Relaxed structures: AlN

A uniaxial stress strained AlN along [11-20]. Positive strain is tensile. The atoms and the rest of the lattice relaxed, so that the only stress is the imposed one.

AlN (P63mc), +1.2% uniaxial strain along [11-20], relaxed in PBE (VASP):
{"group": "Cmc2_1", "cell": {"a": 3.166, "b": 5.4, "c": 5.004}, "sites": [["Al", "4a", 0, 0.3329, 0.0013], ["N", "4a", 0, 0.3318, 0.6187]]}

AlN (P63mc), +1.2% uniaxial strain along [11-20], relaxed in WC (SIESTA):
{"group": "Cmc2_1", "cell": {"a": 3.157, "b": 5.384, "c": 4.989}, "sites": [["Al", "4a", 0, 0.3328, 0.0014], ["N", "4a", 0, 0.3318, 0.6186]]}

AlN (P63mc), +2.4% uniaxial strain along [11-20], relaxed in PBE (VASP):
{"group": "Cmc2_1", "cell": {"a": 3.204, "b": 5.38, "c": 4.992}, "sites": [["Al", "4a", 0, 0.3325, 0.0019], ["N", "4a", 0, 0.3303, 0.6181]]}

AlN (P63mc), +2.4% uniaxial strain along [11-20], relaxed in WC (SIESTA):
{"group": "Cmc2_1", "cell": {"a": 3.195, "b": 5.363, "c": 4.976}, "sites": [["Al", "4a", 0, 0.3323, 0.002], ["N", "4a", 0, 0.3302, 0.618]]}

AlN (P63mc), +3.6% uniaxial strain along [11-20], relaxed in PBE (VASP):
{"group": "Cmc2_1", "cell": {"a": 3.241, "b": 5.36, "c": 4.979}, "sites": [["Al", "4a", 0, 0.3321, 0.0025], ["N", "4a", 0, 0.3288, 0.6175]]}

AlN (P63mc), +3.6% uniaxial strain along [11-20], relaxed in WC (SIESTA):
{"group": "Cmc2_1", "cell": {"a": 3.232, "b": 5.342, "c": 4.962}, "sites": [["Al", "4a", 0, 0.3318, 0.0027], ["N", "4a", 0, 0.3286, 0.6173]]}

AlN (P63mc), +3.6% uniaxial strain along [11-20], other dimensions held, relaxed in PBE (VASP):
{"group": "Cmc2_1", "cell": {"a": 3.241, "b": 5.419, "c": 5.016}, "sites": [["Al", "4a", 0, 0.3325, 0.0021], ["N", "4a", 0, 0.33, 0.6179]]}

AlN (P63mc), +3.6% uniaxial strain along [11-20], other dimensions held, relaxed in WC (SIESTA):
{"group": "Cmc2_1", "cell": {"a": 3.232, "b": 5.403, "c": 5.001}, "sites": [["Al", "4a", 0, 0.3322, 0.0023], ["N", "4a", 0, 0.3299, 0.6177]]}
